Relaxed structures: Y4CSn2

In Y4CSn2, one Sn atom in 10 was replaced by Ga or Sb. All runs used one cell of 35 atoms, in which the atoms and the lattice relaxed.

Y4CSn2 (I4/mmm), relaxed in r2SCAN+SOC:
{"group": "I4/mmm", "cell": {"a": 4.79, "c": 15.932}, "sites": [["C", "2a", 0, 0, 0], ["Sn", "4e", 0, 0, 0.3595], ["Y", "4c", 0, 0.5, 0], ["Y", "4e", 0, 0, 0.16]]}

Y4CSn2 (I4/mmm), relaxed in HSE06:
{"group": "I4/mmm", "cell": {"a": 4.786, "c": 15.887}, "sites": [["C", "2a", 0, 0, 0], ["Sn", "4e", 0, 0, 0.3593], ["Y", "4c", 0, 0.5, 0], ["Y", "4e", 0, 0, 0.1599]]}

Ga substituting for Sn in Y4CSn2 (I4/mmm), 1 in 10, relaxed in r2SCAN:
{"group": "I4", "cell": {"a": 10.702, "c": 15.873}, "sites": [["C", "2a", 0, 0, 0.7999], ["C", "8c", 0.1, 0.2999, 0.3], ["Ga", "2a", 0, 0, 0.4351], ["Sn", "2a", 0, 0, 0.1595], ["Sn", "8c", 0.0992, 0.2998, 0.9404], ["Sn", "8c", 0.1002, 0.3005, 0.6603], ["Y", "2a", 0, 0, 0.6332], ["Y", "2a", 0, 0, 0.9598], ["Y", "4b", 0, 0.5, 0.301], ["Y", "8c", 0.0989, 0.2954, 0.4609], ["Y", "8c", 0.0989, 0.802, 0.3017], ["Y", "8c", 0.0992, 0.2995, 0.1398], ["Y", "8c", 0.1006, 0.8004, 0.7995]]}

Ga substituting for Sn in Y4CSn2 (I4/mmm), 1 in 10, relaxed in PBEsol:
{"group": "I4", "cell": {"a": 10.587, "c": 15.689}, "sites": [["C", "2a", 0, 0, 0.7993], ["C", "8c", 0.1001, 0.2999, 0.3004], ["Ga", "2a", 0, 0, 0.4344], ["Sn", "2a", 0, 0, 0.1599], ["Sn", "8c", 0.0989, 0.2997, 0.9401], ["Sn", "8c", 0.1003, 0.3009, 0.6607], ["Y", "2a", 0, 0, 0.6329], ["Y", "2a", 0, 0, 0.9598], ["Y", "4b", 0, 0.5, 0.3008], ["Y", "8c", 0.0989, 0.8019, 0.3019], ["Y", "8c", 0.0993, 0.2992, 0.1396], ["Y", "8c", 0.0994, 0.2965, 0.4611], ["Y", "8c", 0.1006, 0.8005, 0.7993]]}

Ga substituting for Sn in Y4CSn2 (I4/mmm), 1 in 10, relaxed in r2SCAN+SOC:
{"group": "I4", "cell": {"a": 10.701, "c": 15.868}, "sites": [["C", "2a", 0, 0, 0.2], ["C", "8c", 0.1, 0.2999, 0.7], ["Ga", "2a", 0, 0, 0.8351], ["Sn", "2a", 0, 0, 0.5595], ["Sn", "8c", 0.0992, 0.2998, 0.3404], ["Sn", "8c", 0.1002, 0.3005, 0.0603], ["Y", "2a", 0, 0, 0.0331], ["Y", "2a", 0, 0, 0.3598], ["Y", "4b", 0, 0.5, 0.201], ["Y", "8c", 0.0989, 0.2953, 0.861], ["Y", "8c", 0.0989, 0.802, 0.7017], ["Y", "8c", 0.0992, 0.2995, 0.5398], ["Y", "8c", 0.1006, 0.8004, 0.1995]]}

Ga substituting for Sn in Y4CSn2 (I4/mmm), 1 in 10, relaxed in HSE06:
{"group": "I4", "cell": {"a": 10.686, "c": 15.854}, "sites": [["C", "2a", 0, 0, 0.7999], ["C", "8c", 0.1001, 0.2999, 0.2999], ["Ga", "2a", 0, 0, 0.4351], ["Sn", "2a", 0, 0, 0.1595], ["Sn", "8c", 0.0991, 0.2999, 0.9405], ["Sn", "8c", 0.1001, 0.3005, 0.6603], ["Y", "2a", 0, 0, 0.6341], ["Y", "2a", 0, 0, 0.9594], ["Y", "4b", 0, 0.5, 0.301], ["Y", "8c", 0.099, 0.2955, 0.4605], ["Y", "8c", 0.099, 0.8017, 0.3015], ["Y", "8c", 0.0994, 0.2996, 0.1402], ["Y", "8c", 0.1005, 0.8004, 0.7996]]}

Sb substituting for Sn in Y4CSn2 (I4/mmm), 1 in 10, relaxed in r2SCAN:
{"group": "I4", "cell": {"a": 10.721, "c": 15.888}, "sites": [["C", "2a", 0, 0, 0.7996], ["C", "8c", 0.0998, 0.2998, 0.3012], ["Sb", "2a", 0, 0, 0.4411], ["Sn", "2a", 0, 0, 0.1603], ["Sn", "8c", 0.1003, 0.2997, 0.6589], ["Sn", "8c", 0.1006, 0.3, 0.9407], ["Y", "2a", 0, 0, 0.6411], ["Y", "2a", 0, 0, 0.9603], ["Y", "4b", 0, 0.5, 0.2991], ["Y", "8c", 0.0996, 0.7999, 0.7998], ["Y", "8c", 0.1004, 0.2997, 0.1397], ["Y", "8c", 0.1005, 0.7992, 0.2998], ["Y", "8c", 0.1011, 0.3043, 0.4597]]}

Sb substituting for Sn in Y4CSn2 (I4/mmm), 1 in 10, relaxed in PBEsol:
{"group": "I4", "cell": {"a": 10.6, "c": 15.708}, "sites": [["C", "2a", 0, 0, 0.7998], ["C", "8c", 0.0998, 0.2998, 0.3009], ["Sb", "2a", 0, 0, 0.4409], ["Sn", "2a", 0, 0, 0.1605], ["Sn", "8c", 0.1003, 0.2997, 0.6592], ["Sn", "8c", 0.1006, 0.3, 0.9404], ["Y", "2a", 0, 0, 0.6408], ["Y", "2a", 0, 0, 0.9605], ["Y", "4b", 0, 0.5, 0.2992], ["Y", "8c", 0.0997, 0.7999, 0.7999], ["Y", "8c", 0.1003, 0.2999, 0.1396], ["Y", "8c", 0.1004, 0.7994, 0.2998], ["Y", "8c", 0.1007, 0.3032, 0.4599]]}

Sb substituting for Sn in Y4CSn2 (I4/mmm), 1 in 10, relaxed in r2SCAN+SOC:
{"group": "I4", "cell": {"a": 10.719, "c": 15.882}, "sites": [["C", "2a", 0, 0, 0.1996], ["C", "8c", 0.0998, 0.2998, 0.7012], ["Sb", "2a", 0, 0, 0.8411], ["Sn", "2a", 0, 0, 0.5603], ["Sn", "8c", 0.1003, 0.2997, 0.0589], ["Sn", "8c", 0.1007, 0.3, 0.3407], ["Y", "2a", 0, 0, 0.0411], ["Y", "2a", 0, 0, 0.3604], ["Y", "4b", 0, 0.5, 0.1991], ["Y", "8c", 0.0996, 0.7999, 0.1998], ["Y", "8c", 0.1004, 0.2997, 0.5396], ["Y", "8c", 0.1005, 0.7992, 0.6998], ["Y", "8c", 0.1011, 0.3043, 0.8598]]}

Sb substituting for Sn in Y4CSn2 (I4/mmm), 1 in 10, relaxed in HSE06:
{"group": "I4", "cell": {"a": 10.699, "c": 15.865}, "sites": [["C", "2a", 0, 0, 0.7995], ["C", "8c", 0.0997, 0.2997, 0.3012], ["Sb", "2a", 0, 0, 0.441], ["Sn", "2a", 0, 0, 0.1604], ["Sn", "8c", 0.1002, 0.2997, 0.6589], ["Sn", "8c", 0.1007, 0.2999, 0.9407], ["Y", "2a", 0, 0, 0.6413], ["Y", "2a", 0, 0, 0.9601], ["Y", "4b", 0, 0.5, 0.2992], ["Y", "8c", 0.0997, 0.7999, 0.7998], ["Y", "8c", 0.1004, 0.2998, 0.14], ["Y", "8c", 0.1005, 0.7992, 0.2999], ["Y", "8c", 0.1011, 0.3042, 0.4594]]}
